EuLa4Zn2Bi (I4/mcm)

The starting structure is that of La5Zn2Sn (I4/mcm), with the La on one of its sites replaced by Eu, and Sn replaced by Bi.

Method
VASP relaxed the atoms and the lattice in PBE+U, with PBE PAW potentials (Zn, La, Eu, Bi), a 520 eV cutoff, Gaussian smearing of 0.1 eV, U = 6 eV on Eu f and 4×4×4 k-points along the computed cell's own vectors. The spins are collinear and spin–orbit coupling is left out, so no moment has an orbital part. An atom's moment is the part within a sphere round it, so the atoms' moments needn't add up to the cell's. In a test, a search of spin orders like the one below ended with antiparallel spins for three in four known antiferromagnets, and with parallel ones for seven in eight ferromagnets.

Computing times, on virtual CPUs of a shared server
Method | k-points | Work | Runs | Total CPU time
PBE+U (VASP) | 4×4×4 | 1 cell of 16 atoms, relaxed | 6 | 12 h
A total includes any relaxation, mostly from another method's geometry, and further runs for band edges, spin states, other properties or references, whose cells and meshes can differ.

The PBE+U formation energy is against the pure elements, each relaxed by the same method, and has no fitted corrections. In a test on known compounds, such values lay typically 0.05 eV per atom from measured enthalpies, and over 0.18 in one case of ten. It doesn't show whether the crystal is stable against other compounds.

Structure
The crystal is tetragonal, I4/mcm (No. 140), with a = 8.641 Å, c = 13.561 Å. These and the sites are of the conventional cell, and the computed one has 16 atoms.

Element | Site | Position | Spin moment in PBE+U (μB)
Zn | 8h | 0.3682, 0.1318, 0 | 0.01
La | 16l | 0.1594, 0.3406, 0.1441 | 0.01
Eu | 4c | 0, 0, 0 | 6.76
Bi | 4a | 0, 0, 1/4 | −0.01

Results
Property | Method and value
Net spin moment of the 16-atom cell | PBE+U gives 14.83 μB
Formation energy | PBE+U gives −0.416 eV/atom
Volume | PBE+U gives 31.65 Å³ per atom

In PBE+U the state given has parallel spins, and no gap or one of under 0.1 eV. Its spins started with sizes of 7 μB on Eu. The crystal was first relaxed from a start with parallel spins, and one other pattern of signs was then tried at that geometry. The first state is the one given. The other had antiparallel spins that cancel, and lay 5 meV per atom of Eu above it. So small a difference leaves the true order open. The relaxation kept the symmetry of the atoms and their starting spins. Any distortions of under 0.02 Å were then averaged out.